Computed properties of Zr5Pt4Au (P4/mmm)

Zr5Pt4Au was derived from Ti5Pt4Au (P4/mmm) by replacing Ti by Zr.

How was it computed?
r2SCAN: meta-GGA DFT (our DFT code), gave the structure
PBEsol: plane-wave DFT (our DFT code), relaxed for itself
PET-OMat-S: machine-learned potential, relaxed for itself

Computing times, on virtual CPUs of a shared AMD EPYC server
Method | k-points | One run
r2SCAN (our DFT code) | 11×11×2 | 70 s on 1 CPU
PBEsol (our DFT code) | 11×11×2 | 50 s on 1 CPU
r2SCAN+rVV10 (our DFT code) | 11×11×2 | 49 s on 1 CPU
HLE17 (VASP) | 11×11×2 | not given
PET-OMat-S | n/a | under 1 s on 1 CPU
One run is the wall time to compute the 10-atom cell from scratch, at fixed geometry with those k-points, plus any analysis of its bands, orbitals and charges, which differs between methods.

A machine-learned potential finds that this structure, once disturbed, distorts and gains at least 118 meV per atom. The density of states is a broadened average over interpolated bands, and can be 20% or more from the value at the Fermi level itself.

Where are the atoms?
Tetragonal, P4/mmm (No. 123), with a = 3.009 Å, c = 20.214 Å
Zr 1a (0, 0, 0), 2g (0, 0, 0.1979), 2g (0, 0, 0.3949)
Pt 2h (1/2, 1/2, 0.0986), 2h (1/2, 1/2, 0.2969)
Au 1d (1/2, 1/2, 1/2)

What does the calculation predict?
Formation energy (eV/atom): r2SCAN gives −0.879, PBEsol gives −0.851, PET-OMat-S gives −0.836
Volume per atom (Å³): r2SCAN gives 18.30, PBEsol gives 17.80, PET-OMat-S gives 18.68
Density of states at E_F (states/eV per atom): r2SCAN gives 0.92, PBEsol gives 0.89

It has no band gap in r2SCAN. The hybrid HSE12s in our DFT code has no result, as its relaxation didn't settle in 14 steps. The force field EAM has no result, as it relaxes the crystal to another structure.

What is known of its stability?
At 0 K, r2SCAN finds it unstable against strain, though PBEsol finds no imaginary vibration at the zone centre.